Relaxed structures: InGaN2

The Ga and In atoms of InGaN2 were arranged in different patterns on the sites that they share. All patterns used one cell of 16 atoms with 8 of these sites, and the atoms and the lattice relaxed.

InGaN2 (P3m1), P3m1 order with 25% unlike pairs, relaxed in LDA (VASP):
{"group": "P3m1", "cell": {"a": 3.324, "c": 10.92}, "sites": [["Ga", "1a", 0, 0, 0.7375], ["Ga", "1c", "2/3", "1/3", 0.5075], ["In", "1a", 0, 0, 0.2583], ["In", "1c", "2/3", "1/3", 0.9882], ["N", "1a", 0, 0, 0.0639], ["N", "1a", 0, 0, 0.5608], ["N", "1c", "2/3", "1/3", 0.3328], ["N", "1c", "2/3", "1/3", 0.7909]]}

InGaN2 (P3m1), P3m1 order with 50% unlike pairs, relaxed in LDA (VASP):
{"group": "P3m1", "cell": {"a": 3.324, "c": 5.46}, "sites": [["Ga", "1c", "2/3", "1/3", 0.9954], ["In", "1a", 0, 0, 0.4963], ["N", "1a", 0, 0, 0.1021], ["N", "1c", "2/3", "1/3", 0.6461]]}

InGaN2 (P3m1), P3m1 order with 38% unlike pairs, relaxed in LDA (VASP):
{"group": "P3m1", "cell": {"a": 3.324, "c": 21.839}, "sites": [["Ga", "1a", 0, 0, 0.1312], ["Ga", "1a", 0, 0, 0.8811], ["Ga", "1c", "2/3", "1/3", 0.2462], ["Ga", "1c", "2/3", "1/3", 0.4962], ["In", "1a", 0, 0, 0.371], ["In", "1a", 0, 0, 0.6208], ["In", "1c", "2/3", "1/3", 0.0059], ["In", "1c", "2/3", "1/3", 0.7559], ["N", "1a", 0, 0, 0.2195], ["N", "1a", 0, 0, 0.4696], ["N", "1a", 0, 0, 0.718], ["N", "1a", 0, 0, 0.9685], ["N", "1c", "2/3", "1/3", 0.1044], ["N", "1c", "2/3", "1/3", 0.3336], ["N", "1c", "2/3", "1/3", 0.5836], ["N", "1c", "2/3", "1/3", 0.8545]]}

InGaN2 (P3m1), P3m1 order with 12% unlike pairs, relaxed in LDA (VASP):
{"group": "P3m1", "cell": {"a": 3.324, "c": 21.846}, "sites": [["Ga", "1a", 0, 0, 0.1312], ["Ga", "1a", 0, 0, 0.3614], ["Ga", "1c", "2/3", "1/3", 0.0161], ["Ga", "1c", "2/3", "1/3", 0.2464], ["In", "1a", 0, 0, 0.6209], ["In", "1a", 0, 0, 0.8908], ["In", "1c", "2/3", "1/3", 0.486], ["In", "1c", "2/3", "1/3", 0.7558], ["N", "1a", 0, 0, 0.2196], ["N", "1a", 0, 0, 0.4488], ["N", "1a", 0, 0, 0.7181], ["N", "1a", 0, 0, 0.9895], ["N", "1c", "2/3", "1/3", 0.1045], ["N", "1c", "2/3", "1/3", 0.3347], ["N", "1c", "2/3", "1/3", 0.5832], ["N", "1c", "2/3", "1/3", 0.853]]}
